Relaxed structures: TiCoNi2Al2

In TiCoNi2Al2, every Ti atom was replaced by Nb or Ta. Each began in the structure of TiCoNi2Al2, and the atoms and the lattice relaxed within its symmetry.

TiCoNi2Al2 (Amm2), relaxed in AM05 (VASP):
{"group": "Amm2", "cell": {"a": 2.843, "b": 4.151, "c": 12.279}, "sites": [["Al", "2b", 0.5, 0, 0.1656], ["Al", "2b", 0.5, 0, 0.5013], ["Co", "2a", 0, 0, 0.9949], ["Ni", "2a", 0, 0, 0.3344], ["Ni", "2a", 0, 0, 0.6663], ["Ti", "2b", 0.5, 0, 0.8375]]}

NbCoNi2Al2 (Amm2), unstable to distortion according to a learned potential, relaxed in AM05 (VASP):
{"group": "Amm2", "cell": {"a": 2.724, "b": 4.318, "c": 12.803}, "sites": [["Al", "2b", 0.5, 0, 0.1682], ["Al", "2b", 0.5, 0, 0.4977], ["Co", "2a", 0, 0, 0.0067], ["Nb", "2b", 0.5, 0, 0.8362], ["Ni", "2a", 0, 0, 0.334], ["Ni", "2a", 0, 0, 0.6572]]}

TaCoNi2Al2 (Amm2), relaxed in AM05 (VASP):
{"group": "Amm2", "cell": {"a": 2.749, "b": 4.291, "c": 12.728}, "sites": [["Al", "2b", 0.5, 0, 0.1674], ["Al", "2b", 0.5, 0, 0.4993], ["Co", "2a", 0, 0, 0.0025], ["Ni", "2a", 0, 0, 0.3389], ["Ni", "2a", 0, 0, 0.658], ["Ta", "2b", 0.5, 0, 0.8338]]}
